Computed properties of Na2InSn (F-43m)

This crystal was modelled from Na2InGa (F-43m; itself made from LiIn by substitution) by replacing Ga by Sn.

How was it computed?
PBEsol: plane-wave DFT (VASP), gave the structure
SevenNet-l3i5: machine-learned potential, relaxed for itself
PBEsol+D3(BJ): plane-wave DFT (GPAW), relaxed for itself

Computing times, on virtual CPUs of a shared server
Method | k-points | One run
PBEsol (VASP) | 9×9×9 | not given
PBEsol+D3(BJ) (GPAW) | 9×9×9 | 69 s on 2 CPUs
r2SCAN (VASP) | 9×9×9 | not given
SevenNet-l3i5 | n/a | under 1 s on 1 CPU
One run is the wall time to compute the 4-atom cell from scratch, at fixed geometry with those k-points, plus any analysis of its bands, orbitals and charges, which differs between methods.

The density of states is a broadened average over interpolated bands, and can be 20% or more from the value at the Fermi level itself. The Fermi velocity is from interpolated bands, which at times puts it 10 to 20% too low.

Where are the atoms?
The crystal is cubic, F-43m (No. 216), with a = 7.433 Å. Its sites are Na 4b (0, 0, 1/2), 4d (1/4, 1/4, 3/4); Sn 4c (1/4, 1/4, 1/4); In 4a (0, 0, 0).

What does the calculation predict?
Property | PBEsol | SevenNet-l3i5 | PBEsol+D3(BJ)
Formation energy (eV/atom) | −0.138 | −0.179 | −0.185
Volume per atom (Å³) | 25.67 | 27.26 | 24.00
Density of states at E_F (states/eV per atom) | 0.59 | n/a | 0.56
Highest phonon at Γ (cm⁻¹) | 166 | 135 | n/a
Mean Fermi velocity (10⁵ m/s) | 6.7 | n/a | 7.1

It has no band gap in PBEsol.

What is known of its stability?
At 0 K, PBEsol finds almost no stiffness against one strain.